Crystal record: In4Pb3GeTe4 (Pm)

In4Pb3GeTe4 was derived from InGeTe (R-3m) by replacing 75% of the Ge by Pb in an ordered pattern.

Method
The geometry is from r2SCAN+D3(BJ) (our DFT code, 500 eV cutoff) under symmetry constraints. Values from rVV10 (our DFT code) follow a separate relaxation.

Computing times, on virtual CPUs of a shared AMD EPYC server
Method | k-points | One run
r2SCAN+D3(BJ) (our DFT code) | 8×5×3 | 2.8 min on 2 CPUs
r2SCAN+D3(BJ) (VASP) | 8×5×3 | not given
rVV10 (our DFT code) | 8×5×3 | 2 min on 2 CPUs
r2SCAN (our DFT code) | 8×5×3 | 84 s on 2 CPUs
HSE06+D3(BJ) (our DFT code) | 8×5×3 | 2.1 min on 12 CPUs
One run is the wall time to compute the 12-atom cell from scratch, at fixed geometry with those k-points, plus any analysis of its bands, orbitals and charges, which differs between methods.

A machine-learned potential finds that this structure, once disturbed, distorts and gains at least 24 meV per atom.

Structure
The crystal is monoclinic (Pm). Its primitive cell in extended XYZ format, in Å:
12
Lattice="4.4543 0 0 0 7.7625 -0.0051 0 -2.596 12.5692" pbc="T T T"
Pb 0 0.111 6.718
Pb 2.227 3.744 6.813
Pb 0 5.174 5.681
Ge 2.227 1.296 5.74
In 0 0.032 9.588
In 2.227 3.816 9.672
In 2.227 1.314 3.102
In 0 5.177 2.847
Te 2.227 6.557 1.663
Te 0 2.53 1.726
Te 0 2.553 10.995
Te 2.227 -1.304 10.838

Properties
Property | Method and value
Formation energy (eV/atom) | r2SCAN+D3(BJ) gives −0.188, rVV10 gives −0.067
Volume per atom (Å³) | r2SCAN+D3(BJ) gives 36.21, rVV10 gives 37.90

It has no band gap in r2SCAN+D3(BJ). It has none in HSE06+D3(BJ) either.